Relaxed structures: BaNiGa2

Shear strain was applied to BaNiGa2 between [001] and [010]. The strain is the decrease of the right angle between them, in hundredths of a radian. Indices refer to the conventional cell of the ordered crystal (Cmcm). Only the atoms relaxed in the strained cells.

BaNiGa2 (Cmcm), relaxed in r2SCAN:
{"group": "Cmcm", "cell": {"a": 4.093, "b": 12.058, "c": 7.106}, "sites": [["Ba", "4c", 0, 0.0407, 0.75], ["Ga", "8f", 0, 0.3118, 0.5622], ["Ni", "4c", 0, 0.2244, 0.25]]}

BaNiGa2 (Cmcm), relaxed in PBEsol:
{"group": "Cmcm", "cell": {"a": 4.065, "b": 11.792, "c": 7.065}, "sites": [["Ba", "4c", 0, 0.0416, 0.75], ["Ga", "8f", 0, 0.315, 0.5611], ["Ni", "4c", 0, 0.224, 0.25]]}

BaNiGa2 (Cmcm), relaxed in HSE06:
{"group": "Cmcm", "cell": {"a": 4.124, "b": 11.953, "c": 7.162}, "sites": [["Ba", "4c", 0, 0.0381, 0.75], ["Ga", "8f", 0, 0.3112, 0.5628], ["Ni", "4c", 0, 0.2256, 0.25]]}

BaNiGa2 (Cmcm), +1.12% shear strain between [001] and [010], relaxed in r2SCAN:
{"group": "C2/m", "cell": {"a": 12.057, "b": 4.093, "c": 7.107, "beta": 90.64}, "sites": [["Ba", "4i", 0.0406, 0, 0.7498], ["Ga", "4i", 0.1881, 0.5, 0.0619], ["Ga", "4i", 0.1884, 0.5, 0.4375], ["Ni", "4i", 0.2245, 0, 0.249]]}

BaNiGa2 (Cmcm), +1.12% shear strain between [001] and [010], relaxed in PBEsol:
{"group": "C2/m", "cell": {"a": 11.793, "b": 4.065, "c": 7.065, "beta": 90.64}, "sites": [["Ba", "4i", 0.0416, 0, 0.7496], ["Ga", "4i", 0.1848, 0.5, 0.0608], ["Ga", "4i", 0.1852, 0.5, 0.4386], ["Ni", "4i", 0.224, 0, 0.249]]}

BaNiGa2 (Cmcm), +1.12% shear strain between [001] and [010], relaxed in HSE06:
{"group": "C2/m", "cell": {"a": 11.955, "b": 4.123, "c": 7.163, "beta": 90.64}, "sites": [["Ba", "4i", 0.0381, 0, 0.7496], ["Ga", "4i", 0.1886, 0.5, 0.0626], ["Ga", "4i", 0.1891, 0.5, 0.437], ["Ni", "4i", 0.2256, 0, 0.2489]]}

BaNiGa2 (Cmcm), +2.25% shear strain between [001] and [010], relaxed in r2SCAN:
{"group": "C2/m", "cell": {"a": 12.057, "b": 4.093, "c": 7.107, "beta": 91.29}, "sites": [["Ba", "4i", 0.0406, 0, 0.7493], ["Ga", "4i", 0.1879, 0.5, 0.0616], ["Ga", "4i", 0.1886, 0.5, 0.4372], ["Ni", "4i", 0.2245, 0, 0.248]]}

BaNiGa2 (Cmcm), +2.25% shear strain between [001] and [010], relaxed in PBEsol:
{"group": "C2/m", "cell": {"a": 11.794, "b": 4.065, "c": 7.065, "beta": 91.29}, "sites": [["Ba", "4i", 0.0416, 0, 0.7491], ["Ga", "4i", 0.1846, 0.5, 0.0605], ["Ga", "4i", 0.1854, 0.5, 0.4382], ["Ni", "4i", 0.224, 0, 0.2479]]}

BaNiGa2 (Cmcm), +2.25% shear strain between [001] and [010], relaxed in HSE06:
{"group": "C2/m", "cell": {"a": 11.956, "b": 4.123, "c": 7.163, "beta": 91.29}, "sites": [["Ba", "4i", 0.038, 0, 0.7495], ["Ga", "4i", 0.1886, 0.5, 0.0625], ["Ga", "4i", 0.1893, 0.5, 0.4369], ["Ni", "4i", 0.2257, 0, 0.2478]]}

BaNiGa2 (Cmcm), +3.38% shear strain between [001] and [010], relaxed in r2SCAN:
{"group": "C2/m", "cell": {"a": 12.058, "b": 4.093, "c": 7.108, "beta": 91.94}, "sites": [["Ba", "4i", 0.0406, 0, 0.749], ["Ga", "4i", 0.1877, 0.5, 0.0613], ["Ga", "4i", 0.1888, 0.5, 0.4369], ["Ni", "4i", 0.2245, 0, 0.247]]}

BaNiGa2 (Cmcm), +3.38% shear strain between [001] and [010], relaxed in PBEsol:
{"group": "C2/m", "cell": {"a": 11.795, "b": 4.065, "c": 7.065, "beta": 91.94}, "sites": [["Ba", "4i", 0.0415, 0, 0.7487], ["Ga", "4i", 0.1845, 0.5, 0.0603], ["Ga", "4i", 0.1856, 0.5, 0.4378], ["Ni", "4i", 0.2241, 0, 0.2469]]}

BaNiGa2 (Cmcm), +3.38% shear strain between [001] and [010], relaxed in HSE06:
{"group": "C2/m", "cell": {"a": 11.957, "b": 4.123, "c": 7.164, "beta": 91.94}, "sites": [["Ba", "4i", 0.038, 0, 0.7495], ["Ga", "4i", 0.1885, 0.5, 0.0624], ["Ga", "4i", 0.1895, 0.5, 0.4367], ["Ni", "4i", 0.2258, 0, 0.2468]]}
